Relaxed structures: RuCo4NiGa2

In RuCo4NiGa2, every Ru atom was replaced by Cu, Rh, Ag or Ir. Each began in the structure of RuCo4NiGa2, and the atoms and the lattice relaxed within its symmetry.

CuCo4NiGa2 (R-3m), spin-polarized, relaxed in PBEsol (VASP):
{"group": "R-3m", "cell": {"a": 3.962, "c": 19.441}, "sites": [["Co", "6c", 0, 0, 0.1262], ["Co", "6c", 0, 0, 0.3763], ["Cu", "3a", 0, 0, 0], ["Ga", "6c", 0, 0, 0.2502], ["Ni", "3b", 0, 0, 0.5]]}

RhCo4NiGa2 (R-3m), spin-polarized, unstable to distortion according to a learned potential, relaxed in PBEsol (VASP):
{"group": "R-3m", "cell": {"a": 4.023, "c": 19.761}, "sites": [["Co", "6c", 0, 0, 0.1278], ["Co", "6c", 0, 0, 0.3784], ["Ga", "6c", 0, 0, 0.2501], ["Ni", "3b", 0, 0, 0.5], ["Rh", "3a", 0, 0, 0]]}

AgCo4NiGa2 (R-3m), spin-polarized, unstable to distortion according to a learned potential, relaxed in PBEsol (VASP):
{"group": "R-3m", "cell": {"a": 4.029, "c": 20.074}, "sites": [["Ag", "3a", 0, 0, 0], ["Co", "6c", 0, 0, 0.1283], ["Co", "6c", 0, 0, 0.3824], ["Ga", "6c", 0, 0, 0.2486], ["Ni", "3b", 0, 0, 0.5]]}

IrCo4NiGa2 (R-3m), spin-polarized, unstable to distortion according to a learned potential, relaxed in PBEsol (VASP):
{"group": "R-3m", "cell": {"a": 4.036, "c": 19.826}, "sites": [["Co", "6c", 0, 0, 0.1271], ["Co", "6c", 0, 0, 0.378], ["Ga", "6c", 0, 0, 0.2488], ["Ir", "3a", 0, 0, 0], ["Ni", "3b", 0, 0, 0.5]]}
